Crystal record: Ta3FePt (Cmme)

This crystal was derived from Ta3Ni2 (I4/mmm) by making a 2 + 2 superlattice of Ni and Fe (110) planes, then replacing Ni by Pt.

The geometry is from r2SCAN (500 eV cutoff) under symmetry constraints. Single-point runs followed with the hybrid HSE06. Values from PBEsol and the machine-learned potential MACE-MPA-0 follow a separate relaxation.

Computing times, on virtual CPUs of a shared AMD EPYC server
Method | k-points | One run
r2SCAN | 7×7×4 | 2.4 min on 6 CPUs
PBEsol | 7×7×4 | 2.4 min on 4 CPUs
r2SCAN (second run) | 7×7×4 | 1.6 min on 4 CPUs
HSE06 | 7×7×4 | 4.6 min on 16 CPUs
MACE-MPA-0 | n/a | under 1 s on 1 CPU
PBEsol+DMFT (w2dynamics) | 8×8×4 | not given
One run is the wall time to compute the 20-atom cell from scratch, at fixed geometry with those k-points, plus any analysis of its bands, orbitals and charges, which differs between methods. DMFT's k-points and times are for primitive cells, which can have fewer atoms, and one run covers its bands and all the iterations of its loop.

r2SCAN tends to overstate a metal's moments. HSE06 tends to make a metal's bands too wide and its moments too large, so a GGA is often nearer to measurement. The density of states is a broadened average over interpolated bands, and can be 20% or more from the value at the Fermi level itself. Bulk Ta3FePt was computed with parallel spins. At its relaxed geometry under PBEsol, one antiparallel start ends about 225 meV per magnetic atom higher, and no other order was tried. That test may not hold for r2SCAN, which finds much larger moments.

The crystal is orthorhombic, Cmme (No. 67), with a = 4.625 Å, b = 15.399 Å, c = 9.179 Å. Its sites are Fe 8m (0, 0.5458, 0.112); Pt 8m (0, 0.0500, 0.363); Ta 4g (0, 3/4, 0.128), 4g (0, 1/4, 0.378), 8m (0, 0.1420, 0.121), 8m (0, 0.1386, 0.626).

Property | r2SCAN | HSE06 | PBEsol | MACE-MPA-0
Formation energy (eV/atom) | −0.249 | n/a | −0.234 | −0.251
Spin moment per atom (μB) | 0.41 | 0.50 | 0.36 | n/a
Volume per atom (Å³) | 16.34 | n/a | 15.91 | 16.29
Bulk modulus (GPa) | n/a | n/a | n/a | 210
Density of states within 0.4 eV of E_F (states/eV per atom) | 0.82 | 0.60 | 0.87 | n/a

It has no band gap in r2SCAN, and the states at the Fermi level are mainly Ta d and Fe d. It has none in HSE06 either. Dynamical mean-field theory (PBEsol+DMFT in w2dynamics; U = 6.6 eV and J = 0.82 eV on Fe d) describes the paramagnet at 600 K. Such results depend on U and J. The paramagnet is a bad metal, in which d electrons of Fe scatter too strongly to form quasiparticles, so it has no mass enhancement. It has unscreened d moments of up to 1.7 μB.

At 0 K, MACE-MPA-0 finds no imaginary vibration in a supercell of 80 atoms.